Relaxed structures: Sc3RhAl3Si2

In Sc3RhAl3Si2, one Al atom in 9 was replaced by Zn, Cd or Sn. All runs used one cell of 27 atoms, in which the atoms and the lattice relaxed.

Sc3RhAl3Si2 (started in P-62m), relaxed in HSE06:
{"group": "P31m", "cell": {"a": 6.587, "c": 4.048}, "sites": [["Al", "3c", 0, 0.7603, 0.5001], ["Rh", "1a", 0, 0, 0.0001], ["Sc", "3c", 0, 0.4179, 0], ["Si", "2b", "1/3", "2/3", 0.4999]]}

Zn substituting for Al in Sc3RhAl3Si2 (P-62m), 1 in 9, relaxed in r2SCAN:
27
Lattice="-3.2822 -5.6942 4.0664 6.5724 -0.0046 4.0664 -3.2903 5.699 4.0666" pbc="T T T"
Al -0.789 -1.319 2.034
Al 1.537 0.024 2.034
Zn -0.82 1.42 2.032
Sc -1.908 -3.306 4.068
Sc 1.383 -2.395 4.066
Sc -2.745 0.007 4.067
Rh 0.022 -0.037 4.099
Sc 3.817 -0.001 4.068
Sc 1.366 2.381 4.067
Sc -1.904 3.299 4.058
Si 0 -3.8 6.104
Si -3.28 -1.905 6.097
Si 3.291 -1.9 6.104
Al -0.787 -1.369 6.107
Al 1.579 -0.003 6.107
Al -0.788 1.366 6.094
Si -3.29 1.91 6.098
Si 3.29 1.888 6.097
Si -0.009 3.805 6.098
Sc 1.388 -2.404 8.142
Sc -2.77 -0.001 8.13
Rh -0.003 0.006 8.134
Sc 1.386 2.399 8.13
Al -0.784 -1.377 10.159
Al 1.584 -0.009 10.159
Al -0.784 1.358 10.173
Rh 0.021 -0.037 12.165

Zn substituting for Al in Sc3RhAl3Si2 (P-62m), 1 in 9, relaxed in PBEsol:
27
Lattice="-3.2701 -5.6711 4.0285 6.5464 -0.0035 4.0285 -3.2764 5.6748 4.0287" pbc="T T T"
Al -0.791 -1.317 2.015
Al 1.536 0.027 2.015
Zn -0.818 1.416 2.013
Sc -1.902 -3.294 4.031
Sc 1.376 -2.383 4.028
Sc -2.734 0.007 4.028
Sc 3.804 0.001 4.031
Sc 1.361 2.371 4.028
Sc -1.897 3.285 4.022
Rh 0.019 -0.033 4.06
Si 0.001 -3.784 6.047
Si -3.268 -1.903 6.041
Si 3.277 -1.892 6.047
Al -0.788 1.365 6.038
Si -3.279 1.903 6.042
Si 3.282 1.879 6.041
Si -0.009 3.791 6.042
Al -0.787 -1.368 6.05
Al 1.578 -0.002 6.05
Sc 1.382 -2.394 8.064
Sc -2.758 -0.002 8.054
Rh -0.003 0.005 8.058
Sc 1.381 2.388 8.054
Al -0.783 -1.377 10.063
Al 1.584 -0.01 10.063
Al -0.784 1.357 10.078
Rh 0.02 -0.034 12.053

Zn substituting for Al in Sc3RhAl3Si2 (P-62m), 1 in 9, relaxed in HSE06:
27
Lattice="-3.2819 -5.6961 4.0554 6.574 -0.0058 4.0554 -3.292 5.702 4.0554" pbc="T T T"
Al -0.787 -1.322 2.028
Al 1.538 0.021 2.028
Zn -0.819 1.418 2.026
Sc -1.908 3.304 4.046
Sc -1.908 -3.31 4.056
Sc 1.383 -2.395 4.056
Sc -2.741 0.008 4.056
Rh 0.023 -0.041 4.091
Sc 3.82 -0.003 4.056
Sc 1.363 2.378 4.056
Si 0 -3.801 6.089
Si -3.278 -1.897 6.08
Si 3.292 -1.901 6.089
Al -0.785 -1.369 6.091
Al 1.578 -0.004 6.091
Al -0.788 1.365 6.076
Si -3.291 1.912 6.081
Si 3.282 1.89 6.08
Si -0.01 3.806 6.081
Sc 1.386 -2.4 8.119
Sc -2.767 0.001 8.108
Rh -0.004 0.007 8.112
Sc 1.383 2.397 8.108
Al -0.785 -1.376 10.13
Al 1.584 -0.008 10.13
Al -0.784 1.358 10.148
Rh 0.023 -0.04 12.129

Cd substituting for Al in Sc3RhAl3Si2 (P-62m), 1 in 9, relaxed in r2SCAN:
27
Lattice="-3.2861 -5.7328 4.0727 6.6078 -0.0206 4.0727 -3.3215 5.7529 4.0723" pbc="T T T"
Al -0.774 -1.37 2.04
Al 1.573 -0.015 2.04
Cd -0.838 1.452 2.031
Rh -3.272 5.668 4.012
Sc -1.892 -3.323 4.069
Sc 1.409 -2.44 4.077
Rh 0.057 -0.099 4.128
Sc -2.758 0.018 4.069
Sc 3.824 -0.023 4.069
Sc 1.363 2.397 4.069
Sc -1.939 3.359 4.073
Si 0.008 -3.834 6.124
Si 3.317 -1.924 6.124
Si -3.27 -1.83 6.103
Al -0.778 -1.38 6.125
Al 1.585 -0.016 6.125
Al -0.791 1.37 6.083
Si -3.303 1.925 6.1
Si 3.22 1.917 6.103
Si -0.016 3.823 6.1
Sc 1.376 -2.383 8.14
Rh -0.013 0.022 8.147
Sc -2.778 0.02 8.151
Sc 1.372 2.415 8.151
Al -0.798 -1.376 10.163
Al 1.591 0.003 10.163
Al -0.791 1.371 10.213

Cd substituting for Al in Sc3RhAl3Si2 (P-62m), 1 in 9, relaxed in PBEsol:
27
Lattice="-3.2727 -5.7097 4.0323 6.5811 -0.0206 4.0323 -3.3083 5.7301 4.0321" pbc="T T T"
Al -0.776 -1.366 2.019
Al 1.571 -0.011 2.019
Cd -0.837 1.45 2.011
Sc -1.886 -3.312 4.032
Sc 1.403 -2.43 4.037
Sc -2.744 0.019 4.026
Sc 3.811 -0.023 4.032
Sc 1.355 2.386 4.026
Sc -1.932 3.347 4.032
Rh -3.26 5.647 3.975
Rh 0.056 -0.098 4.085
Si -3.258 -1.827 6.042
Al -0.79 1.369 6.02
Si -3.291 1.919 6.039
Si 3.212 1.908 6.042
Si -0.016 3.809 6.039
Si 0.009 -3.819 6.065
Si 3.303 -1.918 6.065
Al -0.777 -1.382 6.066
Al 1.585 -0.018 6.066
Sc 1.37 -2.372 8.06
Sc -2.766 0.02 8.07
Rh -0.014 0.024 8.066
Sc 1.366 2.406 8.07
Al -0.797 -1.376 10.06
Al 1.59 0.003 10.06
Al -0.792 1.371 10.115

Cd substituting for Al in Sc3RhAl3Si2 (P-62m), 1 in 9, relaxed in HSE06:
27
Lattice="-3.2853 -5.7315 4.0627 6.6063 -0.0207 4.0627 -3.3208 5.7517 4.0622" pbc="T T T"
Al -0.772 -1.367 2.035
Al 1.57 -0.015 2.035
Cd -0.838 1.452 2.025
Sc -1.892 -3.325 4.059
Sc 1.406 -2.436 4.068
Rh 0.056 -0.098 4.12
Sc -2.754 0.018 4.06
Sc 3.826 -0.024 4.059
Sc 1.362 2.394 4.06
Sc -1.941 3.361 4.062
Si 0.008 -3.834 6.109
Si 3.316 -1.923 6.109
Si -3.268 -1.829 6.088
Al -0.777 -1.379 6.109
Al 1.583 -0.016 6.109
Al -0.79 1.369 6.068
Si -3.303 1.925 6.085
Si 3.218 1.916 6.088
Si -0.016 3.823 6.085
Sc 1.374 -2.38 8.12
Sc -2.774 0.019 8.131
Rh -0.012 0.021 8.128
Sc 1.37 2.412 8.131
Al -0.798 -1.376 10.139
Al 1.59 0.003 10.139
Al -0.79 1.369 10.188
Rh 0.049 -0.084 12.125

Sn substituting for Al in Sc3RhAl3Si2 (P-62m), 1 in 9, relaxed in r2SCAN:
27
Lattice="-3.2862 -5.75 4.057 6.6227 -0.029 4.057 -3.3375 5.7807 4.0586" pbc="T T T"
Al -0.767 -1.439 2.031
Al 1.63 -0.055 2.031
Sn -0.827 1.433 2.025
Rh -3.308 5.729 4.033
Sc -1.894 -3.338 4.055
Sc 1.409 -2.44 4.055
Rh 0.04 -0.069 4.078
Sc -2.774 0.017 4.05
Sc 3.838 -0.029 4.055
Sc 1.372 2.411 4.05
Sc -1.962 3.398 4.073
Si 0.019 -3.85 6.096
Si 3.325 -1.941 6.096
Si -3.275 -1.794 6.085
Al -0.778 -1.377 6.089
Al 1.582 -0.015 6.089
Al -0.792 1.371 6.08
Si -3.304 1.917 6.08
Si 3.192 1.939 6.085
Si -0.008 3.82 6.08
Sc 1.364 -2.362 8.101
Sc -2.758 0.024 8.124
Rh -0.005 0.008 8.118
Sc 1.358 2.4 8.124
Al -0.803 -1.36 10.139
Al 1.579 0.015 10.139
Al -0.802 1.389 10.154

Sn substituting for Al in Sc3RhAl3Si2 (P-62m), 1 in 9, relaxed in PBEsol:
27
Lattice="-3.2733 -5.7284 4.017 6.5976 -0.0294 4.017 -3.3252 5.7594 4.0185" pbc="T T T"
Al -0.767 -1.438 2.011
Al 1.629 -0.055 2.011
Sn -0.828 1.434 2.005
Sc -1.888 -3.326 4.018
Sc 1.405 -2.433 4.017
Rh 0.04 -0.069 4.036
Sc -2.762 0.02 4.005
Sc 3.825 -0.028 4.018
Sc 1.364 2.402 4.005
Sc -1.954 3.385 4.028
Rh -3.295 5.708 3.996
Si 0.019 -3.835 6.038
Si 3.312 -1.934 6.038
Si -3.262 -1.786 6.023
Al -0.774 -1.381 6.03
Al 1.583 -0.02 6.03
Al -0.791 1.371 6.017
Si -3.291 1.91 6.02
Si 3.178 1.932 6.023
Si -0.008 3.805 6.02
Sc 1.36 -2.355 8.025
Sc -2.749 0.025 8.046
Rh -0.006 0.011 8.037
Sc 1.353 2.393 8.046
Al -0.802 -1.36 10.037
Al 1.579 0.015 10.037
Al -0.802 1.389 10.057

Sn substituting for Al in Sc3RhAl3Si2 (P-62m), 1 in 9, relaxed in HSE06:
27
Lattice="-3.2854 -5.7455 4.0472 6.6184 -0.0275 4.0472 -3.334 5.7746 4.0487" pbc="T T T"
Al -0.768 -1.437 2.026
Al 1.629 -0.054 2.026
Sn -0.825 1.429 2.021
Sc -1.897 -3.339 4.045
Sc 1.405 -2.433 4.044
Sc -2.769 0.014 4.041
Sc 3.84 -0.027 4.045
Sc 1.372 2.405 4.041
Rh -3.307 5.728 4.023
Rh 0.037 -0.064 4.068
Sc -1.962 3.399 4.063
Si 0.018 -3.846 6.081
Si 3.322 -1.938 6.081
Si -3.275 -1.798 6.07
Al -0.777 -1.375 6.073
Al 1.579 -0.014 6.073
Al -0.791 1.37 6.066
Si -3.302 1.913 6.066
Si 3.195 1.937 6.07
Si -0.006 3.816 6.066
Sc 1.36 -2.356 8.082
Sc -2.751 0.021 8.103
Rh -0.005 0.008 8.099
Sc 1.358 2.393 8.103
Al -0.802 -1.359 10.115
Al 1.578 0.015 10.115
Al -0.801 1.387 10.128
